Computed properties of Ti4Mn2Ir4NiPtAl4 (I-42m)

Ti4Mn2Ir4NiPtAl4 was modelled from Hf2FeIr2NiAl2 (P-4m2) by replacing Fe by Mn, then replacing 50% of the Ni by Pt in an ordered pattern, then replacing Hf by Ti.

The geometry is from r2SCAN (our DFT code, 500 eV cutoff) under symmetry constraints. Single-point runs followed with the hybrid HSE06 (our DFT code). Values from PBEsol (our DFT code) and the machine-learned potential MACE-MPA-0 follow a separate relaxation.

Computing times, on virtual CPUs of a shared AMD EPYC server
Method | k-points | One run
r2SCAN (our DFT code) | 5×5×5 | 89 s on 1 CPU
r2SCAN (VASP) | 5×5×5 | not given
PBEsol (our DFT code) | 5×5×5 | 54 s on 1 CPU
r2SCAN (our DFT code, second run) | 5×5×5 | 62 s on 1 CPU
HSE06 (our DFT code) | 5×5×5 | 1.8 min on 6 CPUs
HSE03 (our DFT code) | 5×5×5 | 95 s on 6 CPUs
MACE-MPA-0 | n/a | under 1 s on 1 CPU
One run is the wall time to compute the 16-atom cell from scratch, at fixed geometry with those k-points, plus any analysis of its bands, orbitals and charges, which differs between methods.

The properties listed below are for a state with no moment on Mn or Ni. The formation energy's elemental references include antiferromagnetic fcc Mn. HSE06 tends to make a metal's bands too wide and its moments too large, so a GGA is often nearer to measurement. The density of states is a broadened average over interpolated bands, and can be 20% or more from the value at the Fermi level itself.

The crystal is tetragonal, I-42m (No. 121), with a = 5.966 Å, c = 12.254 Å. Its sites are Al 8i (0.245, 0.245, 0.3729); Mn 4d (0, 1/2, 1/4); Pt 2a (0, 0, 0); Ni 2b (0, 0, 1/2); Ti 8i (0.256, 0.256, 0.1312); Ir 4e (0, 0, 0.2471), 4c (0, 1/2, 0).

At 0 K, MACE-MPA-0 finds no imaginary vibration in a supercell of 64 atoms.

Method | Formation energy (eV/atom) | Volume per atom (Å³) | Bulk modulus (GPa) | Density of states within 0.4 eV of E_F (states/eV per atom)
r2SCAN | −0.881 | 13.63 | n/a | 0.30
HSE06 | n/a | n/a | n/a | 0.18
PBEsol | −0.839 | 13.46 | n/a | 0.36
MACE-MPA-0 | −0.809 | 14.07 | 177 | n/a

It has no band gap in r2SCAN. It has none in HSE06 or HSE03 either.